Relaxed structures: MgHgSeTe

In MgHgSeTe, every Hg atom was replaced by Be, Zn or Pb. Each began in the structure of MgHgSeTe, and the atoms and the lattice relaxed within its symmetry.

MgHgSeTe (Pmm2), relaxed in LAK (VASP):
{"group": "Pmm2", "cell": {"a": 4.529, "b": 4.552, "c": 6.293}, "sites": [["Hg", "1a", 0, 0, 0.987], ["Mg", "1d", 0.5, 0.5, 0.5232], ["Se", "1b", 0, 0.5, 0.729], ["Te", "1c", 0.5, 0, 0.2607]]}

MgZnSeTe (Pmm2), relaxed in LAK (VASP):
{"group": "Pmm2", "cell": {"a": 4.312, "b": 4.352, "c": 6.103}, "sites": [["Mg", "1d", 0.5, 0.5, 0.4762], ["Se", "1c", 0.5, 0, 0.2435], ["Te", "1b", 0, 0.5, 0.7639], ["Zn", "1a", 0, 0, 0.0165]]}

MgPbSeTe (Pmm2), unstable to distortion according to a learned potential, relaxed in PBEsol (VASP):
{"group": "Pmm2", "cell": {"a": 4.361, "b": 5.88, "c": 4.551}, "sites": [["Mg", "1d", 0.5, 0.5, 0.4921], ["Pb", "1a", 0, 0, 0.8526], ["Se", "1b", 0, 0.5, 0.8123], ["Te", "1c", 0.5, 0, 0.343]]}

MgPbSeTe (Pmm2), held on the lattice of MgHgSeTe, relaxed in LAK (VASP):
{"group": "Pmm2", "cell": {"a": 4.53, "b": 4.553, "c": 6.291}, "sites": [["Mg", "1d", 0.5, 0.5, 0.5262], ["Pb", "1a", 0, 0, 0.9778], ["Se", "1b", 0, 0.5, 0.6979], ["Te", "1c", 0.5, 0, 0.2982]]}
